Computed properties of Pd6Al5 (Immm)

The starting structure is a calculated one from the Alexandria database (agm005537993).

We optimised the atoms and lattice with plane-wave r2SCAN in our DFT code, keeping the symmetry. We then ran the hybrid HSE06 (our DFT code) on the result. For comparison we relaxed it with PBEsol (our DFT code) and the machine-learned potential PET-OMat-S.

Computing times, on virtual CPUs of a shared AMD EPYC server
Method | k-points | One run
r2SCAN (our DFT code) | 7×7×7 | 86 s on 1 CPU
r2SCAN (VASP) | 7×7×7 | not given
PBEsol (our DFT code) | 7×7×7 | 75 s on 1 CPU
r2SCAN+rVV10+SOC (our DFT code) | 7×7×7 | 1.9 min on 2 CPUs
v2-sregTM (VASP) | 7×7×7 | not given
HISS (our DFT code) | 7×7×7 | 64 s on 8 CPUs
HSE06 (our DFT code) | 7×7×7 | 62 s on 8 CPUs
PET-OMat-S | n/a | under 1 s on 1 CPU
One run is the wall time to compute the 11-atom cell from scratch, at fixed geometry with those k-points, plus any analysis of its bands, orbitals and charges, which differs between methods.

HSE06 tends to make a metal's bands too wide and its moments too large, so a GGA is often nearer to measurement. The density of states is a broadened average over interpolated bands, and can be 20% or more from the value at the Fermi level itself.

The crystal is orthorhombic (Immm). Its primitive cell in POSCAR format:
Pd6Al5
1.0
-4.2935 0 0
0 5.8915 0
2.1468 -2.9458 -6.4445
Al Pd
5 6
Direct
0.5 0 0
0.8345 0.8345 0.669
0.1655 0.1655 0.331
0.1693 0.6693 0.3385
0.8307 0.3307 0.6615
0 0.2544 0
0 0.7456 0
0.6634 0.9112 0.3268
0.3366 0.0888 0.6732
0.6634 0.4156 0.3268
0.3366 0.5844 0.6732

At 0 K, PBEsol finds no imaginary vibration at the zone centre.

Formation energy (eV/atom): r2SCAN gives −0.833, PBEsol gives −0.820, PET-OMat-S gives −0.812
Volume per atom (Å³): r2SCAN gives 14.82, PBEsol gives 14.67, PET-OMat-S gives 15.22
Bulk modulus (GPa): PBEsol gives 152, PET-OMat-S gives 133
Density of states within 0.4 eV of E_F (states/eV per atom): r2SCAN gives 0.34, HSE06 gives 0.28, PBEsol gives 0.37
Shear modulus (GPa): PBEsol gives 43, PET-OMat-S gives 36
Debye temperature from elasticity (K): PBEsol gives 319, PET-OMat-S gives 292
Highest phonon at Γ (cm⁻¹): PBEsol gives 345, PET-OMat-S gives 324

It has no band gap in r2SCAN. It has none in HISS or HSE06 either.